Monoclinic HfTiN2 from first principles

The starting structure is that of TiN (Fm-3m), with 1/2 of the Ti replaced by Hf in one ordered arrangement.

How was it computed?
VASP relaxed the cell in PBEsol, with PBE PAW potentials (N, Ti_sv, Hf_pv), a 520 eV cutoff, Gaussian smearing of 0.1 eV. A copy was also relaxed with the machine-learned potential PET-OMAD-S.

Computing times, on virtual CPUs of a shared server
Method | k-points | One run
PBEsol (VASP) | 12×12×7 | 3.5 min on 4 CPUs
PET-OMAD-S | n/a | under 1 s on 1 CPU
One run is the wall time to compute the 8-atom cell from scratch, at fixed geometry with those k-points, plus any analysis of its bands, orbitals and charges, which differs between methods.

The density of states is a broadened average over interpolated bands, and can be 20% or more from the value at the Fermi level itself. The k-mesh alone can make changes of about 3% in the density of states, so its trend here is hardly resolved.

Where are the atoms?
The crystal is monoclinic (C2/m). Its primitive cell in extended XYZ format, in Å:
8
Lattice="5.1103 -1.5445 0.0023 5.1103 1.5445 0.0023 -0.9268 0 5.2844" pbc="T T T"
N 1.894 0 3.937
N 7.399 0 1.352
N 4.647 0 2.644
N 0 0 0
Ti 0.982 0 2.023
Ti 8.311 0 3.266
Hf 5.569 0 4.589
Hf 3.725 0 0.7

What does the calculation predict?
Property | Method and value
Formation energy (eV/atom) | PBEsol gives −1.948, PET-OMAD-S gives −1.932
Bulk modulus (GPa) | PET-OMAD-S gives 261
Density of states within 0.4 eV of E_F (states/eV per atom) | PBEsol gives 0.38

What is known of its stability?
At 0 K, PET-OMAD-S finds no imaginary vibration in a supercell of 64 atoms.